Relaxed structures: Mo2Ta2S7Se

One point defect at a time was put into Mo2Ta2S7Se: Mo vacancy (site 1 of 2); Mo vacancy (site 2 of 2). The perfect cell has 36 atoms. Its lattice was held, and the atoms relaxed.

A neutral Mo vacancy (site 1 of 2) in Mo2Ta2S7Se (P3m1), 36-atom cell, relaxed in PBE+D3(BJ) (VASP):
35
Lattice="4.8624 2.8073 0 0 -5.6147 0 0 0 -24.2071" pbc="T T T"
S 0 -3.743 -22.725
S 1.621 -0.936 -22.728
S 3.242 1.871 -22.728
Ta 0 -1.871 -21.137
Ta 3.241 -1.872 -21.137
Ta 1.621 0.936 -21.137
S 1.621 -0.936 -19.55
S 0 -3.743 -19.544
S 3.242 1.871 -19.55
S 0.078 -1.795 -16.648
S 3.136 -1.843 -16.648
S 1.649 0.83 -16.648
Mo 3.242 1.871 -15.475
Mo 1.621 -0.936 -14.844
S 3.22 -1.974 -13.674
S 1.721 0.968 -13.674
S 4.784 1.006 -13.674
S 0 -3.743 -10.811
S 1.621 -0.936 -10.805
S 3.242 1.871 -10.808
Ta 3.241 -1.873 -9.244
Ta 1.622 0.936 -9.244
Ta 4.862 0.937 -9.244
Se 0 -3.743 -7.477
Se 1.621 -0.936 -7.473
Se 3.242 1.871 -7.471
S 0 -1.872 -4.499
S 3.242 -1.872 -4.499
S 1.621 0.936 -4.499
Mo 0 -3.743 -2.965
Mo 1.621 -0.936 -2.965
Mo 3.242 1.871 -2.965
S 0 -1.872 -1.429
S 3.242 -1.871 -1.429
S 1.621 0.936 -1.429

A neutral Mo vacancy (site 2 of 2) in Mo2Ta2S7Se (P3m1), 36-atom cell, relaxed in PBE+D3(BJ) (VASP):
35
Lattice="4.8624 2.8073 0 0 -5.6147 0 0 0 -24.2071" pbc="T T T"
S 3.228 -3.74 -22.766
S 1.607 -0.933 -22.766
S 4.849 -0.933 -22.772
Ta 1.608 -4.676 -21.179
Ta 3.228 -1.869 -21.179
Ta 4.849 0.939 -21.179
S 3.228 -3.74 -19.589
S 1.607 -0.933 -19.588
S 4.849 -0.933 -19.592
S 1.607 -4.676 -16.686
S 3.228 -1.868 -16.686
S 4.849 0.939 -16.686
Mo 3.228 -3.74 -15.151
Mo 1.607 -0.933 -15.151
Mo 4.849 -0.933 -15.151
S 1.607 -4.676 -13.618
S 3.228 -1.869 -13.618
S 4.849 0.939 -13.618
S 3.228 -3.74 -10.736
S 1.607 -0.933 -10.734
S 4.849 -0.933 -10.732
Ta 1.608 -4.676 -9.169
Ta 3.228 -1.869 -9.169
Ta 4.849 0.939 -9.169
Se 3.228 -3.74 -7.4
Se 1.607 -0.933 -7.397
Se 4.849 -0.933 -7.395
S 3.204 -1.968 -4.433
S 1.705 0.968 -4.433
S 4.775 1.009 -4.433
Mo 1.607 -0.933 -3.26
Mo 3.228 -3.74 -2.629
S 0.063 -1.792 -1.458
S 3.124 -1.841 -1.458
S 1.636 0.834 -1.458
